Relaxed structures: Co2Ge

A uniaxial stress strained Co2Ge along [010]. Positive strain is tensile. The atoms and the rest of the lattice relaxed, so that the only stress is the imposed one.

Co2Ge (Pnma), spin-polarized, relaxed in PBEsol (Quantum ESPRESSO):
{"group": "Pnma", "cell": {"a": 4.952, "b": 3.77, "c": 7.129}, "sites": [["Co", "4c", 0.039, 0.25, 0.7785], ["Co", "4c", 0.1737, 0.25, 0.4364], ["Ge", "4c", 0.2015, 0.25, 0.106]]}

Co2Ge (Pnma), -1.6% uniaxial strain along [010], spin-polarized, relaxed in PBEsol (Quantum ESPRESSO):
{"group": "Pnma", "cell": {"a": 4.97, "b": 3.71, "c": 7.175}, "sites": [["Co", "4c", 0.0433, 0.25, 0.7784], ["Co", "4c", 0.171, 0.25, 0.4354], ["Ge", "4c", 0.2003, 0.25, 0.1067]]}

Co2Ge (Pnma), -0.8% uniaxial strain along [010], spin-polarized, relaxed in PBEsol (Quantum ESPRESSO):
{"group": "Pnma", "cell": {"a": 4.961, "b": 3.74, "c": 7.152}, "sites": [["Co", "4c", 0.0411, 0.25, 0.7785], ["Co", "4c", 0.1724, 0.25, 0.4359], ["Ge", "4c", 0.201, 0.25, 0.1064]]}

Co2Ge (Pnma), +0.8% uniaxial strain along [010], spin-polarized, relaxed in PBEsol (Quantum ESPRESSO):
{"group": "Pnma", "cell": {"a": 4.944, "b": 3.8, "c": 7.107}, "sites": [["Co", "4c", 0.0371, 0.25, 0.7784], ["Co", "4c", 0.1748, 0.25, 0.4366], ["Ge", "4c", 0.2018, 0.25, 0.1054]]}

Co2Ge (Pnma), +1.6% uniaxial strain along [010], spin-polarized, relaxed in PBEsol (Quantum ESPRESSO):
{"group": "Pnma", "cell": {"a": 4.935, "b": 3.831, "c": 7.084}, "sites": [["Co", "4c", 0.0353, 0.25, 0.7783], ["Co", "4c", 0.1759, 0.25, 0.4367], ["Ge", "4c", 0.202, 0.25, 0.1047]]}

Co2Ge (Pnma), +1.6% uniaxial strain along [010], other dimensions held, spin-polarized, relaxed in PBEsol (Quantum ESPRESSO):
{"group": "Pnma", "cell": {"a": 4.952, "b": 3.831, "c": 7.129}, "sites": [["Co", "4c", 0.036, 0.25, 0.7785], ["Co", "4c", 0.1757, 0.25, 0.4372], ["Ge", "4c", 0.2024, 0.25, 0.1055]]}
